Relaxed structures: Mg2AuZnSn2

In Mg2AuZnSn2, one Mg atom in 8 (4-fold site) was replaced by Mn or Pb. All runs used one cell of 24 atoms, in which the atoms and the lattice relaxed.

Mg2AuZnSn2 (R3m), relaxed in PBEsol (VASP):
{"group": "R3m", "cell": {"a": 4.507, "c": 22.218}, "sites": [["Au", "3a", 0, 0, 0.1245], ["Mg", "3a", 0, 0, 0.2475], ["Mg", "3a", 0, 0, 0.7521], ["Sn", "3a", 0, 0, 0.5021], ["Sn", "3a", 0, 0, 0.9991], ["Zn", "3a", 0, 0, 0.6247]]}

Mn substituting for Mg (4-fold site) in Mg2AuZnSn2 (R3m), 1 in 8, spin-polarized, relaxed in PBEsol (VASP):
{"group": "R3m", "cell": {"a": 8.992, "c": 22.05}, "sites": [["Au", "3a", 0, 0, 0.1239], ["Au", "9b", 0.1667, 0.3334, 0.4583], ["Mg", "3a", 0, 0, 0.7533], ["Mg", "9b", 0.1669, 0.3337, 0.0853], ["Mg", "9b", 0.1673, 0.3346, 0.5816], ["Mn", "3a", 0, 0, 0.2482], ["Sn", "3a", 0, 0, 0.502], ["Sn", "3a", 0, 0, 0.9976], ["Sn", "9b", 0.0036, 0.5018, 0.9982], ["Sn", "9b", 0.1693, 0.3386, 0.8357], ["Zn", "3a", 0, 0, 0.6252], ["Zn", "9b", 0.1703, 0.3406, 0.9574]]}

Pb substituting for Mg (4-fold site) in Mg2AuZnSn2 (R3m), 1 in 8, relaxed in PBEsol (VASP):
{"group": "R3m", "cell": {"a": 9.116, "c": 22.329}, "sites": [["Au", "3a", 0, 0, 0.1195], ["Au", "9b", 0.0013, 0.5007, 0.1251], ["Mg", "3a", 0, 0, 0.753], ["Mg", "9b", 0.0017, 0.5009, 0.2474], ["Mg", "9b", 0.1679, 0.3357, 0.0861], ["Pb", "3a", 0, 0, 0.2493], ["Sn", "3a", 0, 0, 0.5021], ["Sn", "3a", 0, 0, 0.9972], ["Sn", "9b", 0.0036, 0.5018, 0.4995], ["Sn", "9b", 0.1707, 0.3414, 0.3342], ["Zn", "3a", 0, 0, 0.6255], ["Zn", "9b", 0.0059, 0.503, 0.6255]]}
